Computed properties of HfSi5C3Ge3 (Pm)

HfSi5C3Ge3 was derived from SnSi5C3Ge3 (Pm; itself made from SiC by substitution) by replacing Sn by Hf.

We optimised the atoms and lattice with plane-wave PBEsol in VASP, keeping the symmetry. For comparison we relaxed it with the machine-learned potential PET-OMat-S.

Computing times, on virtual CPUs of a shared server
Method | k-points | One run
PBEsol (VASP) | 5×10×4 | 4.1 min on 2 CPUs
r2SCAN (VASP) | 5×10×4 | 4.3 min on 6 CPUs
PET-OMat-S | n/a | under 1 s on 1 CPU
One run is the wall time to compute the 12-atom cell from scratch, at fixed geometry with those k-points, plus any analysis of its bands, orbitals and charges, which differs between methods.

The cell's proportions changed by 31% as it relaxed. A machine-learned potential finds that this structure, once disturbed, distorts and gains at least 58 meV per atom. The density of states is a broadened average over interpolated bands, and can be 20% or more from the value at the Fermi level itself. The formation energy's elemental references include diamond-cubic C.

The crystal is monoclinic (Pm). Its primitive cell in extended XYZ format, in Å:
12
Lattice="7.3705 0 -0.9214 0 3.0152 0 -1.158 0 8.3336" pbc="T T T"
C -0.776 0 7.871
C 1.491 0 2.818
C 0.631 1.508 5.449
Si -0.245 0 6.075
Si 3.405 0 2.764
Si 1.585 0 0.925
Si 0.711 1.508 3.586
Si 5.446 1.508 7.259
Ge 4.657 0 4.779
Ge 3.593 1.508 0.549
Ge 6.042 1.508 1.311
Hf 2.787 1.508 6.174

At 0 K, PET-OMat-S finds it unstable, with imaginary vibration at the zone centre (down to 41i cm⁻¹). In PBEsol it is unstable against its elements.

Property | Method and value
Formation energy (eV/atom) | PBEsol gives 0.205, PET-OMat-S gives 0.239
Volume per atom (Å³) | PBEsol gives 15.17, PET-OMat-S gives 15.60
Density of states within 0.4 eV of E_F (states/eV per atom) | PBEsol gives 0.30

It has no band gap in PBEsol. The tight-binding model GFN1-xTB has no result, as it failed a test of convergence.